Computed properties of MnSi6 (Cmcm)

MnSi6 was modelled from MnAl6 (Cmcm) by replacing Al by Si.

How was it computed?
Structure relaxed by r2SCAN in the program VASP. Also run on that structure: optB86b-vdW (VASP). Relaxed separately: PBEsol (GPAW) and the machine-learned potential PET-OMat-S.

Computing times, on virtual CPUs of a shared AMD EPYC server
Method | k-points | One run
r2SCAN (VASP) | 7×7×4 | not given
PBEsol (GPAW) | 7×7×4 | 4 min on 2 CPUs
optB86b-vdW (VASP) | 7×7×4 | not given
r2SCAN+rVV10 (VASP) | 7×7×4 | not given
TM (VASP) | 7×7×4 | not given
PET-OMat-S | n/a | under 1 s on 1 CPU
PBEsol+DMFT (w2dynamics) | 8×8×4 | not given
One run is the wall time to compute the 14-atom cell from scratch, at fixed geometry with those k-points, plus any analysis of its bands, orbitals and charges, which differs between methods. DMFT's k-points and times are for primitive cells, which can have fewer atoms, and one run covers its bands and all the iterations of its loop.

A machine-learned potential finds that this structure, once disturbed, distorts and gains at least 135 meV per atom. The properties listed below are for a state with no moment on Mn. The formation energy's elemental references include antiferromagnetic fcc Mn. The density of states is a broadened average over interpolated bands, and can be 20% or more from the value at the Fermi level itself.

What does the calculation predict?
Property | Method and value
Formation energy (eV/atom) | r2SCAN gives 0.429, PBEsol gives 0.121, PET-OMat-S gives 0.223
Volume per atom (Å³) | r2SCAN gives 13.35, PBEsol gives 13.50, PET-OMat-S gives 13.63
Density of states within 0.4 eV of E_F (states/eV per atom) | r2SCAN gives 0.35, PBEsol gives 0.40, optB86b-vdW gives 0.39

It has no band gap in r2SCAN, and the states at the Fermi level are mainly Mn d and Si p. Dynamical mean-field theory (PBEsol+DMFT in w2dynamics; U = 6 eV and J = 0.76 eV on Mn d) describes the paramagnet at 600 K. Such results depend on U and J. The paramagnet is a Fermi liquid. It has a mass enhancement of 1.1 and no large unscreened d moment.

What is known of its stability?
At 0 K, PET-OMat-S finds it unstable, with imaginary vibration at the zone centre (down to 120i cm⁻¹). In r2SCAN it is unstable against its elements.

Where are the atoms?
data_MnSi6
_symmetry_space_group_name_H-M 'Cmcm'
_symmetry_Int_Tables_number 63
_cell_length_a 7.562
_cell_length_b 5.55
_cell_length_c 8.905
_cell_angle_alpha 90
_cell_angle_beta 90
_cell_angle_gamma 90
loop_
_atom_site_label
_atom_site_fract_x
_atom_site_fract_y
_atom_site_fract_z
Si1 0.1684 0 0
Si2 0 0.4313 0.1182
Si3 0.3034 0.2284 0.25
Mn1 0 0.0795 0.25